Relaxed structures: HfCoNiSi2

In HfCoNiSi2, one Co atom in 6 was replaced by Al, Zn or Au. All runs used one cell of 30 atoms, in which the atoms and the lattice relaxed.

HfCoNiSi2 (C2/m), relaxed in PBEsol:
{"group": "C2/m", "cell": {"a": 10.298, "b": 3.69, "c": 7.387, "beta": 111.01}, "sites": [["Co", "4i", 0.2489, 0, 0.6246], ["Hf", "4i", 0.0044, 0, 0.254], ["Ni", "4i", 0.2477, 0.5, 0.874], ["Si", "4i", 0.1185, 0.5, 0.0612], ["Si", "4i", 0.1205, 0.5, 0.5584]]}

Al substituting for Co in HfCoNiSi2 (C2/m), 1 in 6, relaxed in PBEsol:
30
Lattice="-2.6612 0 6.8793 5.2194 5.5283 0.0469 -5.2194 5.5283 -0.0469" pbc="T T T"
Si 1.071 1.84 0.434
Si 1.071 9.217 0.434
Si 1.134 5.528 0.455
Ni -2.971 5.528 0.816
Ni 2.299 3.678 0.883
Ni 2.299 7.379 0.883
Hf -0.592 3.685 1.736
Hf -0.592 7.371 1.736
Hf 4.489 5.528 1.766
Co -3.64 3.76 2.59
Co 1.653 5.528 2.62
Co -3.64 7.296 2.59
Si -2.282 5.528 2.943
Si -2.484 1.898 3.008
Si -2.484 9.158 3.008
Si -0.336 1.943 3.818
Si -0.336 9.114 3.818
Si -0.175 5.528 3.874
Co 0.946 3.672 4.337
Al -4.27 5.528 4.254
Co 0.946 7.384 4.337
Hf 3.136 5.528 5.148
Hf -1.987 3.711 5.171
Hf -1.987 7.346 5.171
Ni -4.955 3.729 5.957
Ni 0.313 5.528 6.05
Ni -4.955 7.328 5.957
Si -3.73 1.876 6.451
Si -3.73 9.181 6.451
Si -3.689 5.528 6.586

Zn substituting for Co in HfCoNiSi2 (C2/m), 1 in 6, spin-polarized, relaxed in PBEsol:
30
Lattice="-2.6672 0 6.8946 5.1893 5.5429 0.0308 -5.1893 5.5429 -0.0308" pbc="T T T"
Si 1.067 1.857 0.43
Si 1.103 5.543 0.445
Si 1.067 9.229 0.43
Ni -2.962 5.543 0.827
Ni 2.282 3.707 0.884
Ni 2.282 7.379 0.884
Hf -0.612 3.697 1.742
Hf -0.612 7.389 1.742
Hf 4.488 5.543 1.756
Co -3.604 3.727 2.579
Co 1.623 5.543 2.619
Co -3.604 7.359 2.579
Si -2.457 1.878 3.026
Si -2.328 5.543 2.967
Si -2.457 9.208 3.026
Si -0.303 1.927 3.832
Si -0.303 9.159 3.832
Si -0.209 5.543 3.872
Co 0.929 3.694 4.334
Zn -4.26 5.543 4.28
Co 0.929 7.392 4.334
Hf -1.994 3.705 5.173
Hf 3.105 5.543 5.16
Hf -1.994 7.381 5.173
Ni -4.95 3.712 5.998
Ni -4.95 7.374 5.998
Ni 0.278 5.543 6.052
Si -3.734 1.871 6.469
Si -3.734 9.215 6.469
Si -3.714 5.543 6.572

Au substituting for Co in HfCoNiSi2 (C2/m), 1 in 6, spin-polarized, relaxed in PBEsol:
30
Lattice="-2.686 0 6.9335 5.1898 5.5851 0.017 -5.1898 5.5851 -0.017" pbc="T T T"
Si 1.063 1.875 0.427
Si 1.102 5.585 0.444
Si 1.063 9.295 0.427
Ni -2.984 5.585 0.833
Ni 2.279 3.736 0.883
Ni 2.279 7.434 0.883
Hf -0.613 3.725 1.744
Hf 4.488 5.585 1.73
Hf -0.613 7.445 1.744
Co -3.592 3.717 2.582
Co 1.622 5.585 2.625
Co -3.592 7.453 2.582
Si -2.325 5.585 2.946
Si -2.453 1.872 3.048
Si -2.453 9.298 3.048
Si -0.305 2.002 3.852
Si -0.223 5.585 3.883
Si -0.305 9.168 3.852
Au -4.3 5.585 4.316
Co 0.929 3.746 4.352
Co 0.929 7.424 4.352
Hf -2.008 3.722 5.206
Hf 3.069 5.585 5.192
Hf -2.008 7.448 5.206
Ni -4.97 3.707 6.064
Ni 0.242 5.585 6.073
Ni -4.97 7.463 6.064
Si -3.758 1.872 6.509
Si -3.758 9.298 6.509
Si -3.746 5.585 6.657
